Relaxed structures: GaAl5P5As

One point defect at a time was put into GaAl5P5As: P vacancy (site 5 of 5); P-on-As antisite. The perfect cell has 48 atoms. Its lattice was held, and the atoms relaxed.

A neutral P vacancy (site 5 of 5) in GaAl5P5As (P3m1), 48-atom cell, spin-polarized, relaxed in r2SCAN:
{"group": "P3m1", "cell": {"a": 7.79, "c": 19.078}, "sites": [["Al", "1a", 0, 0, 0.1955], ["Al", "1a", 0, 0, 0.6655], ["Al", "1b", "1/3", "2/3", 0.3344], ["Al", "1b", "1/3", "2/3", 0.8342], ["Al", "1c", "2/3", "1/3", 0.4953], ["Al", "3d", 0.0029, 0.5015, 0.1686], ["Al", "3d", 0.1664, 0.3327, 0.4989], ["Al", "3d", 0.3298, 0.1649, 0.3295], ["Al", "3d", 0.333, 0.1665, 0.8319], ["Al", "3d", 0.5002, 0.0004, 0.6653], ["As", "1c", "2/3", "1/3", 0.1249], ["As", "3d", 0.1598, 0.3196, 0.1298], ["Ga", "1c", "2/3", "1/3", 0.997], ["Ga", "3d", 0.1643, 0.3286, 0.9999], ["P", "1a", 0, 0, 0.7902], ["P", "1b", "1/3", "2/3", 0.4587], ["P", "1b", "1/3", "2/3", 0.9606], ["P", "1c", "2/3", "1/3", 0.622], ["P", "3d", 0.0007, 0.5004, 0.7907], ["P", "3d", 0.0017, 0.5009, 0.2926], ["P", "3d", 0.1665, 0.3329, 0.6237], ["P", "3d", 0.3292, 0.1646, 0.455], ["P", "3d", 0.3329, 0.1664, 0.9564]]}

A neutral P vacancy (site 5 of 5) in GaAl5P5As (P3m1), 48-atom cell, spin-polarized, relaxed in PBEsol:
{"group": "P3m1", "cell": {"a": 7.779, "c": 19.048}, "sites": [["Al", "1a", 0, 0, 0.1987], ["Al", "1a", 0, 0, 0.6655], ["Al", "1b", "1/3", "2/3", 0.3342], ["Al", "1b", "1/3", "2/3", 0.8348], ["Al", "1c", "2/3", "1/3", 0.4942], ["Al", "3d", 0.0037, 0.5019, 0.1686], ["Al", "3d", 0.1663, 0.3326, 0.4988], ["Al", "3d", 0.3257, 0.1628, 0.3286], ["Al", "3d", 0.333, 0.1665, 0.8319], ["Al", "3d", 0.5003, 0.0006, 0.6652], ["As", "1c", "2/3", "1/3", 0.1249], ["As", "3d", 0.1582, 0.3164, 0.1302], ["Ga", "1c", "2/3", "1/3", 0.9971], ["Ga", "3d", 0.1639, 0.3278, 0.0002], ["P", "1a", 0, 0, 0.7902], ["P", "1b", "1/3", "2/3", 0.4586], ["P", "1b", "1/3", "2/3", 0.9617], ["P", "1c", "2/3", "1/3", 0.6213], ["P", "3d", 0.0009, 0.5005, 0.7907], ["P", "3d", 0.0014, 0.5007, 0.2926], ["P", "3d", 0.1665, 0.3329, 0.6237], ["P", "3d", 0.3285, 0.1642, 0.4543], ["P", "3d", 0.3329, 0.1664, 0.9566]]}

A neutral P-on-As antisite in GaAl5P5As (P3m1), 48-atom cell, relaxed in r2SCAN:
{"group": "P3m1", "cell": {"a": 7.79, "c": 19.078}, "sites": [["Al", "1a", 0, 0, 0.5007], ["Al", "1b", "1/3", "2/3", 0.1698], ["Al", "1b", "1/3", "2/3", 0.6666], ["Al", "1c", "2/3", "1/3", 0.3338], ["Al", "1c", "2/3", "1/3", 0.8316], ["Al", "3d", 0.1663, 0.3325, 0.832], ["Al", "3d", 0.1666, 0.3331, 0.3352], ["Al", "3d", 0.3268, 0.1634, 0.1689], ["Al", "3d", 0.3333, 0.1667, 0.6662], ["Al", "3d", 0.5001, 0.0003, 0.5005], ["As", "3d", 0.5003, 0.0005, 0.1246], ["Ga", "1a", 0, 0, 0.9995], ["Ga", "3d", 0.0003, 0.5001, 0.9964], ["P", "1a", 0, 0, 0.1247], ["P", "1a", 0, 0, 0.6252], ["P", "1b", "1/3", "2/3", 0.2943], ["P", "1b", "1/3", "2/3", 0.7914], ["P", "1c", "2/3", "1/3", 0.4588], ["P", "1c", "2/3", "1/3", 0.9557], ["P", "3d", 0, 0.5, 0.6252], ["P", "3d", 0.166, 0.3319, 0.9564], ["P", "3d", 0.1666, 0.3332, 0.4596], ["P", "3d", 0.3321, 0.1661, 0.2935], ["P", "3d", 0.3333, 0.1666, 0.7907]]}

A neutral P-on-As antisite in GaAl5P5As (P3m1), 48-atom cell, relaxed in PBEsol:
{"group": "P3m1", "cell": {"a": 7.779, "c": 19.048}, "sites": [["Al", "1a", 0, 0, 0.5008], ["Al", "1b", "1/3", "2/3", 0.17], ["Al", "1b", "1/3", "2/3", 0.6666], ["Al", "1c", "2/3", "1/3", 0.3338], ["Al", "1c", "2/3", "1/3", 0.8316], ["Al", "3d", 0.1662, 0.3325, 0.832], ["Al", "3d", 0.1666, 0.3331, 0.3353], ["Al", "3d", 0.3264, 0.1632, 0.1689], ["Al", "3d", 0.3333, 0.1667, 0.6662], ["Al", "3d", 0.5002, 0.0003, 0.5006], ["As", "3d", 0.5003, 0.0006, 0.1244], ["Ga", "1a", 0, 0, 0.9993], ["Ga", "3d", 0.0003, 0.5002, 0.9962], ["P", "1a", 0, 0, 0.1244], ["P", "1a", 0, 0, 0.6253], ["P", "1b", "1/3", "2/3", 0.2945], ["P", "1b", "1/3", "2/3", 0.7915], ["P", "1c", "2/3", "1/3", 0.4587], ["P", "1c", "2/3", "1/3", 0.9558], ["P", "3d", 0, 0.5, 0.6252], ["P", "3d", 0.1659, 0.3318, 0.9565], ["P", "3d", 0.1666, 0.3333, 0.4598], ["P", "3d", 0.332, 0.166, 0.2936], ["P", "3d", 0.3333, 0.1667, 0.7908]]}
